Relaxed structures: FeSb3

A uniaxial stress strained FeSb3 along [111]. Positive strain is tensile. The atoms and the rest of the lattice relaxed, so that the only stress is the imposed one.

FeSb3 (Im-3), -0.8% uniaxial strain along [111], spin-polarized, relaxed in PBE:
{"group": "R-3", "cell": {"a": 13.019, "c": 7.889}, "sites": [["Fe", "3b", 0, 0, 0.5], ["Fe", "9d", 0, 0.5, 0.5], ["Sb", "18f", 0.0038, 0.1674, 0.327], ["Sb", "18f", 0.057, 0.7832, 0.1155]]}

FeSb3 (Im-3), -1.6% uniaxial strain along [111], spin-polarized, relaxed in PBE:
{"group": "R-3", "cell": {"a": 13.053, "c": 7.825}, "sites": [["Fe", "3b", 0, 0, 0.5], ["Fe", "9d", 0, 0.5, 0.5], ["Sb", "18f", 0.0035, 0.1671, 0.3268], ["Sb", "18f", 0.0567, 0.783, 0.1164]]}

FeSb3 (Im-3), -2.4% uniaxial strain along [111], spin-polarized, relaxed in PBE:
{"group": "R-3", "cell": {"a": 13.086, "c": 7.761}, "sites": [["Fe", "3b", 0, 0, 0.5], ["Fe", "9d", 0, 0.5, 0.5], ["Sb", "18f", 0.0032, 0.1668, 0.3267], ["Sb", "18f", 0.0563, 0.7828, 0.1174]]}

FeSb3 (Im-3), -2.4% uniaxial strain along [111], other dimensions held, spin-polarized, relaxed in PBE:
{"group": "R-3", "cell": {"a": 12.986, "c": 7.761}, "sites": [["Fe", "3b", 0, 0, 0.5], ["Fe", "9d", 0, 0.5, 0.5], ["Sb", "18f", 0.0034, 0.167, 0.3268], ["Sb", "18f", 0.0565, 0.7829, 0.1168]]}
